Relaxed structures: In4Al2P5As

One point defect at a time was put into In4Al2P5As: As-on-P antisite (site 4 of 5); In vacancy (site 2 of 4). The perfect cell has 48 atoms. Its lattice was held, and the atoms relaxed.

In4Al2P5As (Cm), relaxed in HSE06:
{"group": "Cm", "cell": {"a": 17.85, "b": 4.095, "c": 8.182, "beta": 103.15}, "sites": [["Al", "2a", 0.1699, 0.5, 0.3311], ["Al", "2a", 0.4992, 0.5, 0.9984], ["As", "2a", 0.0889, 0, 0.2803], ["In", "2a", 0.0017, 0, 0.4998], ["In", "2a", 0.1631, 0.5, 0.8374], ["In", "2a", 0.332, 0, 0.6681], ["In", "2a", 0.3345, 0, 0.1654], ["P", "2a", 0.0776, 0, 0.8015], ["P", "2a", 0.244, 0.5, 0.6153], ["P", "2a", 0.2485, 0.5, 0.1323], ["P", "2a", 0.4169, 0, 0.4591], ["P", "2a", 0.4238, 0, 0.9613]]}

In4Al2P5As (Cm), relaxed in r2SCAN+D3(BJ):
{"group": "Cm", "cell": {"a": 17.779, "b": 4.079, "c": 8.152, "beta": 103.24}, "sites": [["Al", "2a", 0.1697, 0.5, 0.3309], ["Al", "2a", 0.4992, 0.5, 0.9987], ["As", "2a", 0.089, 0, 0.28], ["In", "2a", 0.0019, 0, 0.4995], ["In", "2a", 0.1631, 0.5, 0.8372], ["In", "2a", 0.3321, 0, 0.6684], ["In", "2a", 0.3345, 0, 0.165], ["P", "2a", 0.0774, 0, 0.8019], ["P", "2a", 0.2438, 0.5, 0.615], ["P", "2a", 0.2484, 0.5, 0.1326], ["P", "2a", 0.4169, 0, 0.4592], ["P", "2a", 0.424, 0, 0.9617]]}

A neutral As-on-P antisite (site 4 of 5) in In4Al2P5As (Cm), 48-atom cell, relaxed in HSE06:
48
Lattice="-8.925 6.142 -0.0097 -7.0547 -2.0473 -7.9754 -1.8703 -8.1894 7.9657" pbc="T T T"
Al -15.968 4.084 -7.971
In -10.267 -0.001 -6.672
P -8.81 -2.05 -6.393
In -13.601 2.039 -5.337
P -12.129 -0.001 -4.918
P -12.129 4.081 -4.917
In -8.029 -2.054 -3.987
In -8.019 2.049 -3.991
P -6.585 -4.097 -3.666
P -6.596 -0.008 -3.66
Al -11.337 0.001 -2.661
Al -11.342 4.09 -2.652
Al -11.342 -4.092 -2.649
As -9.979 -6.131 -2.233
As -9.994 -2.046 -2.245
As -9.987 2.047 -2.245
In -5.66 -4.095 -1.327
In -14.589 -2.049 -1.334
In -5.661 -0.002 -1.325
P -13.114 -4.093 -1.066
P -4.189 -2.049 -1.057
P -13.113 -0.001 -1.087
Al -8.91 -6.136 0.01
Al -8.91 -2.047 -0.006
Al -8.904 2.053 -0.002
P -7.647 -8.197 0.289
P -7.637 -4.087 0.289
P -7.635 0.001 0.299
P -7.627 4.094 0.302
In -12.096 0.001 1.236
In -12.14 -4.095 1.283
In -3.216 -2.048 1.292
P -10.68 -6.141 1.572
P -10.668 -2.056 1.566
P -10.667 2.057 1.565
In -6.579 -8.234 2.626
In -6.578 -4.048 2.628
In -6.549 0.007 2.636
As -5.069 -6.141 3.058
P -5.074 -2.033 3.059
In -0.967 -4.097 3.984
In -9.901 -2.039 3.978
P -8.467 -4.085 4.306
P -8.455 0 4.3
Al -4.263 -6.141 5.391
As -11.858 -2.059 5.733
In -7.53 -4.091 6.641
P -6.066 -6.141 6.929

A neutral As-on-P antisite (site 4 of 5) in In4Al2P5As (Cm), 48-atom cell, relaxed in PBEsol:
48
Lattice="-8.8939 6.125 -0.006 -7.0269 -2.0417 -7.9474 -1.867 -8.1667 7.9414" pbc="T T T"
Al -15.906 4.072 -7.938
In -10.228 -0.001 -6.647
P -8.775 -2.044 -6.37
In -13.551 2.033 -5.315
P -12.082 -0.001 -4.901
P -12.083 4.069 -4.901
In -8.002 -2.049 -3.97
In -7.992 2.043 -3.975
P -6.561 -4.085 -3.652
P -6.573 -0.008 -3.646
Al -11.304 -4.081 -2.638
Al -11.299 0.001 -2.649
Al -11.305 4.078 -2.64
As -9.945 -6.113 -2.219
As -9.963 -2.041 -2.232
As -9.953 2.041 -2.232
In -5.64 -4.084 -1.318
In -14.538 -2.043 -1.321
In -5.641 -0.002 -1.316
P -13.07 -4.082 -1.057
P -4.177 -2.043 -1.052
P -13.069 -0.001 -1.079
Al -8.874 -6.119 0.015
Al -8.876 -2.042 -0.002
Al -8.869 2.047 0.003
P -7.62 -8.175 0.29
P -7.609 -4.075 0.291
P -7.607 0.001 0.301
P -7.599 4.083 0.305
In -12.051 0.001 1.234
In -12.097 -4.083 1.283
In -3.204 -2.042 1.288
P -10.642 -6.124 1.571
P -10.63 -2.051 1.565
P -10.629 2.052 1.564
In -6.558 -8.212 2.619
In -6.556 -4.036 2.622
In -6.526 0.007 2.629
As -5.05 -6.124 3.048
P -5.054 -2.027 3.048
In -0.967 -4.086 3.973
In -9.872 -2.033 3.971
P -8.44 -4.074 4.296
P -8.427 0 4.29
Al -4.251 -6.123 5.378
As -11.822 -2.054 5.722
In -7.507 -4.079 6.625
P -6.052 -6.124 6.91

A neutral As-on-P antisite (site 4 of 5) in In4Al2P5As (Cm), 48-atom cell, relaxed in r2SCAN:
48
Lattice="-8.9315 6.1435 -0.0037 -7.0546 -2.0478 -7.975 -1.877 -8.1914 7.9712" pbc="T T T"
Al -15.975 4.085 -7.966
In -10.27 0 -6.667
P -8.809 -2.05 -6.393
In -13.608 2.039 -5.333
P -12.131 -0.001 -4.908
P -12.132 4.081 -4.908
In -8.035 -2.055 -3.983
In -8.025 2.049 -3.987
P -6.587 -4.098 -3.664
P -6.598 -0.008 -3.658
Al -11.341 0.001 -2.652
Al -11.346 -4.093 -2.641
Al -11.346 4.091 -2.643
As -9.987 -6.133 -2.226
As -10.003 -2.047 -2.239
As -9.994 2.047 -2.239
In -5.663 -4.096 -1.322
In -14.598 -2.049 -1.323
In -5.664 -0.002 -1.32
P -13.12 -4.094 -1.06
P -4.189 -2.049 -1.058
P -13.12 -0.001 -1.081
Al -8.917 -6.138 0.014
Al -8.918 -2.048 -0.002
Al -8.912 2.053 0.003
P -7.657 -8.199 0.29
P -7.646 -4.088 0.291
P -7.646 0 0.3
P -7.637 4.095 0.304
In -12.105 0.001 1.247
In -12.149 -4.095 1.293
In -3.218 -2.048 1.296
P -10.686 -6.142 1.578
P -10.674 -2.056 1.572
P -10.673 2.058 1.571
In -6.587 -8.236 2.63
In -6.586 -4.049 2.632
In -6.556 0.007 2.64
As -5.073 -6.143 3.066
P -5.077 -2.033 3.069
In -0.973 -4.098 3.988
In -9.914 -2.04 3.987
P -8.475 -4.086 4.314
P -8.464 0 4.308
Al -4.267 -6.142 5.398
As -11.872 -2.059 5.745
In -7.539 -4.092 6.651
P -6.073 -6.143 6.934

A neutral As-on-P antisite (site 4 of 5) in In4Al2P5As (Cm), 48-atom cell, relaxed in r2SCAN+D3(BJ):
48
Lattice="-8.8894 6.1181 -0.0028 -7.0205 -2.0394 -7.9377 -1.8689 -8.1574 7.9349" pbc="T T T"
Al -15.898 4.067 -7.929
In -10.221 0 -6.635
P -8.765 -2.041 -6.364
In -13.543 2.03 -5.307
P -12.072 -0.001 -4.884
P -12.073 4.064 -4.884
In -7.999 -2.046 -3.962
In -7.989 2.041 -3.966
P -6.556 -4.081 -3.648
P -6.568 -0.008 -3.641
Al -11.292 -4.076 -2.627
Al -11.287 0.001 -2.64
Al -11.292 4.074 -2.63
As -9.942 -6.107 -2.214
As -9.957 -2.038 -2.226
As -9.949 2.038 -2.226
In -5.635 -4.079 -1.314
In -14.528 -2.041 -1.315
In -5.636 -0.002 -1.312
P -13.057 -4.077 -1.054
P -4.167 -2.041 -1.053
P -13.055 -0.001 -1.076
Al -8.874 -6.112 0.014
Al -8.875 -2.039 -0.002
Al -8.869 2.045 0.003
P -7.623 -8.165 0.289
P -7.612 -4.071 0.29
P -7.611 0.001 0.299
P -7.603 4.078 0.303
In -12.049 0.001 1.243
In -12.092 -4.079 1.289
In -3.204 -2.04 1.291
P -10.633 -6.117 1.571
P -10.622 -2.048 1.565
P -10.621 2.049 1.564
In -6.555 -8.202 2.618
In -6.554 -4.032 2.62
In -6.525 0.007 2.628
As -5.048 -6.118 3.053
P -5.052 -2.025 3.056
In -0.971 -4.081 3.971
In -9.87 -2.031 3.972
P -8.436 -4.069 4.294
P -8.425 0 4.287
Al -4.248 -6.117 5.373
As -11.82 -2.05 5.721
In -7.504 -4.075 6.623
P -6.043 -6.117 6.902

A neutral In vacancy (site 2 of 4) in In4Al2P5As (Cm), 48-atom cell, spin-polarized, relaxed in HSE06:
47
Lattice="-8.925 6.142 -0.0097 -7.0547 -2.0473 -7.9754 -1.8703 -8.1894 7.9657" pbc="T T T"
In -10.287 -0.004 -6.67
P -8.834 -2.051 -6.355
In -13.656 2.044 -5.317
P -12.148 0.006 -4.901
P -12.078 4.001 -4.854
In -7.911 -1.922 -3.986
In -7.91 1.918 -3.986
P -6.278 -0.003 -3.935
P -6.618 -4.079 -3.642
Al -11.341 -4.066 -2.653
Al -11.337 -0.003 -2.639
Al -11.329 4.069 -2.591
As -10.006 -6.126 -2.251
As -9.951 -2.031 -2.271
As -9.944 2.018 -2.265
In -5.685 -0.009 -1.486
In -5.665 -4.092 -1.315
In -14.582 -2.044 -1.315
P -13.112 -4.087 -1.054
P -13.118 0.001 -1.056
P -4.2 -2.044 -1.036
Al -8.973 -6.099 0.017
Al -8.915 -2.033 -0.009
Al -0.043 -0.039 0.035
Al -8.914 2.029 0.001
P -7.763 -8.186 0.149
P -7.651 -4.087 0.305
P -7.613 -0.003 0.251
P -7.65 4.088 0.309
In -12.141 -4.074 1.297
In -3.234 -2.045 1.315
In -12.14 -0.014 1.286
P -10.708 -6.14 1.608
P -10.671 -2.042 1.578
P -10.688 2.047 1.574
In -6.56 0.003 2.612
In -6.609 -4.097 2.658
P -5.017 -6.044 3.12
P -5.1 -2.056 3.069
In -0.974 -4.089 3.99
In -9.9 -2.052 3.991
P -8.492 -4.111 4.327
P -8.461 0.001 4.305
Al -4.302 -6.145 5.395
As -11.871 -2.052 5.731
In -7.534 -4.091 6.652
P -6.093 -6.155 6.935

A neutral In vacancy (site 2 of 4) in In4Al2P5As (Cm), 48-atom cell, spin-polarized, relaxed in PBEsol (doubtful):
47
Lattice="-8.8939 6.125 -0.006 -7.0269 -2.0417 -7.9474 -1.867 -8.1667 7.9414" pbc="T T T"
Al -7.013 -2.023 -7.91
In -10.248 0.001 -6.652
P -8.795 -2.047 -6.351
In -13.525 2.158 -5.291
P -12.106 0.031 -4.889
In -7.887 -1.927 -3.984
P -6.229 -0.001 -3.984
In -7.89 1.926 -3.988
P -6.56 -4.059 -3.646
Al -11.299 4.084 -2.687
Al -11.301 -4.07 -2.635
Al -11.301 0.002 -2.626
As -9.908 -2.026 -2.26
As -9.909 2.027 -2.267
As -9.964 -6.131 -2.247
In -5.636 -0.005 -1.498
In -5.642 -4.089 -1.302
In -14.583 -2.035 -1.219
P -4.162 -2.044 -1.061
P -13.065 -4.062 -1.024
P -13.066 -0.008 -1.023
Al -8.905 -6.135 0.03
Al -8.866 -2.043 0.005
Al -8.873 2.038 0.002
P -7.572 -0.003 0.238
P -7.613 -4.095 0.321
P -7.61 4.092 0.329
P -7.666 -8.157 0.392
In -3.222 -2.049 1.304
In -12.182 -4.048 1.378
In -12.182 -0.028 1.375
P -10.686 -6.102 1.594
P -10.643 -2.036 1.568
P -10.662 2.018 1.571
In -6.531 0.003 2.612
In -6.507 -4.209 2.656
P -5.181 -6.354 3.068
P -14.072 -3.858 3.068
P -5.084 -2.079 3.055
In -0.963 -4.074 3.973
In -9.86 -2.047 3.971
P -8.431 -4.106 4.296
P -8.418 0.001 4.321
Al -4.3 -6.144 5.265
As -11.814 -2.04 5.719
In -7.508 -4.075 6.636
P -6.048 -6.131 6.884

A neutral In vacancy (site 2 of 4) in In4Al2P5As (Cm), 48-atom cell, spin-polarized, relaxed in r2SCAN:
47
Lattice="-8.9315 6.1435 -0.0037 -7.0546 -2.0478 -7.975 -1.877 -8.1914 7.9712" pbc="T T T"
In -10.287 -0.002 -6.664
P -8.83 -2.053 -6.363
In -13.642 2.072 -5.312
P -12.149 0.011 -4.895
P -12.123 4.076 -4.856
In -7.921 -1.944 -3.99
In -7.923 1.94 -3.99
P -6.304 -0.002 -3.91
P -6.61 -4.087 -3.645
Al -11.344 -4.072 -2.645
Al -11.34 -0.002 -2.634
Al -11.337 4.081 -2.608
As -9.957 -2.032 -2.265
As -9.954 2.025 -2.262
As -10.011 -6.134 -2.248
In -5.673 -0.007 -1.464
In -5.666 -4.097 -1.31
In -14.602 -2.044 -1.29
P -13.116 -4.085 -1.048
P -4.192 -2.049 -1.04
P -13.12 -0.001 -1.049
Al -8.97 -6.113 0.022
Al -8.919 -2.038 -0.003
Al -0.027 -0.025 0.034
Al -8.92 2.034 0.005
P -7.751 -8.186 0.198
P -7.657 -4.093 0.307
P -7.622 -0.003 0.254
P -7.656 4.091 0.315
In -12.173 -4.067 1.321
In -3.235 -2.05 1.317
In -12.172 -0.022 1.311
P -10.718 -6.133 1.607
P -10.678 -2.042 1.579
P -10.698 2.039 1.578
In -6.565 0.003 2.621
In -6.599 -4.125 2.662
P -5.064 -6.118 3.117
P -5.102 -2.064 3.075
In -0.978 -4.092 3.991
In -9.912 -2.05 3.996
P -8.491 -4.106 4.33
P -8.467 0 4.316
Al -4.31 -6.152 5.377
As -11.879 -2.05 5.745
In -7.542 -4.091 6.663
P -6.089 -6.152 6.937

A neutral In vacancy (site 2 of 4) in In4Al2P5As (Cm), 48-atom cell, spin-polarized, relaxed in r2SCAN+D3(BJ):
47
Lattice="-8.8894 6.1181 -0.0028 -7.0205 -2.0394 -7.9377 -1.8689 -8.1574 7.9349" pbc="T T T"
Al -7.04 -2.06 -7.899
In -10.239 -0.001 -6.631
P -8.788 -2.044 -6.334
In -13.569 2.076 -5.286
P -12.093 0.014 -4.871
P -12.096 4.106 -4.837
In -7.875 -1.935 -3.974
In -7.878 1.932 -3.976
P -6.25 -0.001 -3.912
P -6.576 -4.071 -3.628
Al -11.286 -4.056 -2.632
Al -11.285 -0.002 -2.622
Al -11.283 4.069 -2.606
As -9.904 -2.022 -2.258
As -9.905 2.018 -2.257
As -9.965 -6.114 -2.236
In -5.637 -0.008 -1.462
In -5.64 -4.081 -1.301
In -14.537 -2.034 -1.271
P -13.052 -4.065 -1.04
P -4.168 -2.043 -1.037
P -13.056 -0.002 -1.043
Al -8.926 -6.091 0.025
Al -8.874 -2.031 -0.004
Al -8.878 2.025 0.003
P -7.703 -8.151 0.237
P -7.583 -0.003 0.246
P -7.623 -4.077 0.307
P -7.621 4.074 0.317
In -12.13 -4.043 1.326
In -3.219 -2.044 1.313
In -12.13 -0.027 1.316
P -10.674 -6.102 1.6
P -10.627 -2.032 1.571
P -10.651 2.023 1.57
In -6.563 -4.121 2.65
In -6.533 0.002 2.607
P -5.074 -6.139 3.098
P -5.079 -2.061 3.061
In -0.975 -4.076 3.972
In -9.867 -2.039 3.978
P -8.45 -4.087 4.311
P -8.425 0 4.302
Al -4.295 -6.131 5.343
As -11.822 -2.039 5.724
In -7.508 -4.071 6.635
P -6.06 -6.124 6.906
